Relaxed structures: FeCo2Ga

The amount of Zn in FeCo2Ga was varied, by putting it in place of one Co atom in cells of 32, 16 and 8 atoms. In each cell the atoms and the lattice relaxed.

FeCo2Ga (Fm-3m), spin-polarized, relaxed in MS-PBEl (VASP):
{"group": "Fm-3m", "cell": {"a": 5.672}, "sites": [["Co", "8c", 0.25, 0.25, 0.25], ["Fe", "4a", 0, 0, 0], ["Ga", "4b", 0, 0, 0.5]]}

Zn substituting for Co in FeCo2Ga (Fm-3m), 6.25% Zn, spin-polarized, relaxed in PBEsol (our DFT code):
{"group": "F-43m", "cell": {"a": 11.312}, "sites": [["Co", "4b", 0, 0, 0.5], ["Co", "4c", 0.25, 0.25, 0.25], ["Co", "4d", 0.25, 0.25, 0.75], ["Co", "24f", 0, 0, 0.2492], ["Co", "24g", 0, 0.25, 0.25], ["Fe", "16e", 0.1245, 0.1245, 0.6245], ["Fe", "16e", 0.127, 0.127, 0.127], ["Ga", "16e", 0.1246, 0.1246, 0.3754], ["Ga", "16e", 0.1275, 0.1275, 0.8725], ["Zn", "4a", 0, 0, 0]]}

Zn substituting for Co in FeCo2Ga (Fm-3m), 12.5% Zn, spin-polarized, relaxed in PBEsol (our DFT code):
{"group": "P-43m", "cell": {"a": 5.679}, "sites": [["Co", "1b", 0.5, 0.5, 0.5], ["Co", "3c", 0, 0.5, 0.5], ["Co", "3d", 0, 0, 0.5], ["Fe", "4e", 0.2537, 0.2537, 0.7463], ["Ga", "4e", 0.2542, 0.2542, 0.2542], ["Zn", "1a", 0, 0, 0]]}

Zn substituting for Co in FeCo2Ga (Fm-3m), 25% Zn, spin-polarized, relaxed in PBEsol (our DFT code):
8
Lattice="2.834 0 2.834 2.834 0 -2.834 0 5.8023 0" pbc="T T T"
Co 1.417 1.451 -1.417
Co 1.417 4.352 -1.417
Ga 0 2.957 0
Fe 2.834 2.953 0
Ga 2.834 5.746 0
Fe 0 5.751 0
Zn 1.417 1.451 1.417
Co 1.417 4.352 1.417

Zn substituting for Co in FeCo2Ga (Fm-3m), 25% Zn, spin-polarized, relaxed in MS-PBEl (VASP):
8
Lattice="2.8667 0 2.8667 2.8667 0 -2.8667 0 5.8432 0" pbc="T T T"
Co 1.433 1.461 -1.433
Co 1.433 4.382 -1.433
Ga 0 2.97 0
Fe 2.867 2.982 0
Fe 0 5.783 0
Ga 2.867 5.795 0
Zn 1.433 1.461 1.433
Co 1.433 4.382 1.433
